Magnetic moments of LiMnRhO4 (Imma)

The starting structure is Materials Project mp-1222353.

VASP relaxed the atoms and the lattice in PBE+U, with PBE PAW potentials (Li_sv, O, Mn_pv, Rh_pv), a 520 eV cutoff, Gaussian smearing of 0.05 eV, U = 3.9 eV on Mn d and 5×5×5 k-points along the computed cell's own vectors. r2SCAN was run once at that geometry, with no U, from the same starting spins. The spins are collinear and spin–orbit coupling is left out, so no moment has an orbital part. An atom's moment is the part within a sphere round it, so the atoms' moments needn't add up to the cell's. In a test, such moments on V to Ni lay typically 0.2 to 0.4 μB from measured ordered moments. In a test, a search of spin orders like the one below ended with antiparallel spins for three in four known antiferromagnets, and with parallel ones for seven in eight ferromagnets.

Computing times, on virtual CPUs of a shared server
Method | k-points | Work | Runs | Total CPU time
PBE+U (VASP) | 5×5×5 | 1 cell of 14 atoms, relaxed | 5 | 1.7 h
r2SCAN (VASP) | 5×5×5 | 1 cell of 14 atoms, fixed geometry | 1 | 20 min
A total includes any relaxation, mostly from another method's geometry, and further runs for band edges, spin states, other properties or references, whose cells and meshes can differ.

The PBE+U formation energy is against the pure elements, each relaxed by the same method but with no U on Mn. It includes the fitted corrections of Wang et al. (2021) that the Materials Project uses: −0.687 eV for each O and −1.668 eV for each Mn. In a test on known compounds, such values lay typically 0.05 eV per atom from measured enthalpies, and over 0.18 in one case of ten. It doesn't show whether the crystal is stable against other compounds.

The crystal is orthorhombic (Imma). Its 14-atom cell in JSON:
{"lattice_angstrom": [[-2.94, 3.0558, 4.1754], [2.94, -3.0558, 4.1754], [2.94, 3.0558, -4.1754]], "species": ["Li", "Li", "O", "O", "O", "O", "O", "O", "O", "O", "Mn", "Mn", "Rh", "Rh"], "fractional": [[0.1265, 0.8765, 0.25], [0.8735, 0.1235, 0.75], [0.7203, 0.2552, 0.4652], [0.29, 0.2552, 0.0348], [0.7322, 0.2524, 0.0202], [0.7322, 0.712, 0.4798], [0.2797, 0.7448, 0.5348], [0.71, 0.7448, 0.9652], [0.2678, 0.7476, 0.9798], [0.2678, 0.288, 0.5202], [0.5, 0.5, 0.5], [0.5, 0.0, 0.0], [0.5, 0.5, 0.0], [0.0, 0.5, 0.5]]}

Spin moments in μB, in the same order of atoms:
PBE+U: 0.00 0.00 −0.09 −0.09 −0.05 −0.05 −0.09 −0.09 −0.05 −0.05 3.35 3.35 −0.10 −0.10
r2SCAN: 0.00 0.00 −0.02 −0.02 −0.01 −0.01 −0.02 −0.02 −0.01 −0.01 3.02 3.02 −0.01 −0.01

Net spin moment of the 14-atom cell: PBE+U gives 6.00 μB, r2SCAN gives 5.99 μB
Formation energy: PBE+U gives −1.803 eV/atom
Volume: PBE+U gives 10.72 Å³ per atom

In PBE+U the state given has parallel spins, and a gap at the computed k-points. Its spins started with sizes of 5 μB on Mn and 1 μB on Rh. The crystal was first relaxed from a start with parallel spins, and two other patterns of signs were then tried at that geometry. The first state is the one given. The nearest other had antiparallel spins that cancel, and lay 1 meV per atom of Mn above it. So small a difference leaves the true order open. The relaxation kept the symmetry of the atoms and their starting spins. Any distortions of under 0.02 Å were then averaged out.